Relaxed structures: YTi2Ga2

Films of YTi2Ga2 with (100) faces were cut to different thicknesses. Each has the bulk's composition, and bare surfaces. Indices refer to the conventional cell of the ordered crystal (I4/mmm). The in-plane lattice was held at the bulk's, and all atoms relaxed.

YTi2Ga2 (I4/mmm), spin-polarized, relaxed in PBEsol:
{"group": "I4/mmm", "cell": {"a": 3.979, "c": 11.966}, "sites": [["Ga", "4e", 0, 0, 0.3971], ["Ti", "4d", 0, 0.5, 0.25], ["Y", "2a", 0, 0, 0]]}

The (100) surface of YTi2Ga2 (I4/mmm), 4.0 Å film, spin-polarized, relaxed in r2SCAN:
10
Lattice="12.0308 0 0 0 4.0405 0 0 0 14.9895" pbc="T T F"
Ga 1.272 2.02 6.4
Ga 10.759 2.02 6.4
Ti 3.072 0 6.633
Ti 8.959 0 6.633
Y 6.015 2.02 6.817
Y 0 0 8.173
Ti 2.944 2.02 8.356
Ti 9.087 2.02 8.356
Ga 4.743 0 8.589
Ga 7.288 0 8.589

The (100) surface of YTi2Ga2 (I4/mmm), 4.0 Å film, spin-polarized, relaxed in PBEsol:
10
Lattice="11.966 0 0 0 3.9789 0 0 0 14.9895" pbc="T T F"
Ga 1.286 1.989 6.341
Ga 10.68 1.989 6.341
Ti 3.093 0 6.639
Ti 8.873 0 6.639
Y 5.983 1.989 6.895
Y 0 0 8.095
Ti 2.89 1.989 8.35
Ti 9.076 1.989 8.35
Ga 4.697 0 8.649
Ga 7.269 0 8.649

The (100) surface of YTi2Ga2 (I4/mmm), 6.0 Å film, spin-polarized, relaxed in r2SCAN:
15
Lattice="12.0308 0 0 0 4.0405 0 0 0 16.979" pbc="T T F"
Ti 3.03 0 6.517
Ti 9.001 0 6.517
Ga 1.235 2.02 6.544
Ga 10.795 2.02 6.544
Y 6.015 2.02 6.615
Y 0 0 8.489
Ga 4.785 0 8.489
Ga 7.246 0 8.489
Ti 2.993 2.02 8.489
Ti 9.038 2.02 8.489
Ga 1.235 2.02 10.435
Y 6.015 2.02 10.364
Ga 10.795 2.02 10.435
Ti 3.03 0 10.462
Ti 9.001 0 10.462

The (100) surface of YTi2Ga2 (I4/mmm), 6.0 Å film, spin-polarized, relaxed in PBEsol:
15
Lattice="11.966 0 0 0 3.9789 0 0 0 16.979" pbc="T T F"
Ti 3.026 0 6.541
Ti 8.94 0 6.541
Ga 1.251 1.989 6.507
Ga 10.715 1.989 6.507
Y 5.983 1.989 6.622
Y 0 0 8.489
Ga 4.756 0 8.489
Ga 7.21 0 8.489
Ti 2.933 1.989 8.489
Ti 9.033 1.989 8.489
Ti 3.026 0 10.438
Ti 8.94 0 10.438
Y 5.983 1.989 10.357
Ga 1.251 1.989 10.472
Ga 10.715 1.989 10.472

The (100) surface of YTi2Ga2 (I4/mmm), 8.0 Å film, spin-polarized, relaxed in r2SCAN:
20
Lattice="12.0308 0 0 0 4.0405 0 0 0 18.9684" pbc="T T F"
Ga 1.231 2.02 6.443
Ga 10.8 2.02 6.443
Ti 3.035 0 6.506
Ti 8.995 0 6.506
Y 6.015 2.02 6.684
Y 0 0 8.433
Ti 2.999 2.02 8.373
Ti 9.032 2.02 8.373
Ga 4.764 0 8.538
Ga 7.267 0 8.538
Ga 1.251 2.02 10.431
Ga 10.78 2.02 10.431
Y 6.015 2.02 10.536
Ti 3.017 0 10.596
Ti 9.014 0 10.596
Y 0 0 12.285
Ga 4.785 0 12.526
Ga 7.246 0 12.526
Ti 2.98 2.02 12.462
Ti 9.051 2.02 12.462

The (100) surface of YTi2Ga2 (I4/mmm), 8.0 Å film, spin-polarized, relaxed in PBEsol:
20
Lattice="11.966 0 0 0 3.9789 0 0 0 18.9684" pbc="T T F"
Ti 3.075 0 6.535
Ti 8.89 0 6.535
Ga 1.245 1.989 6.482
Ga 10.721 1.989 6.482
Y 5.983 1.989 6.712
Y 0 0 8.419
Ti 2.973 1.989 8.39
Ti 8.993 1.989 8.39
Ga 4.742 0 8.559
Ga 7.224 0 8.559
Ga 1.241 1.989 10.41
Ga 10.725 1.989 10.41
Y 5.983 1.989 10.549
Ti 3.01 0 10.578
Ti 8.956 0 10.578
Y 0 0 12.256
Ti 2.907 1.989 12.433
Ti 9.058 1.989 12.433
Ga 4.738 0 12.487
Ga 7.228 0 12.487
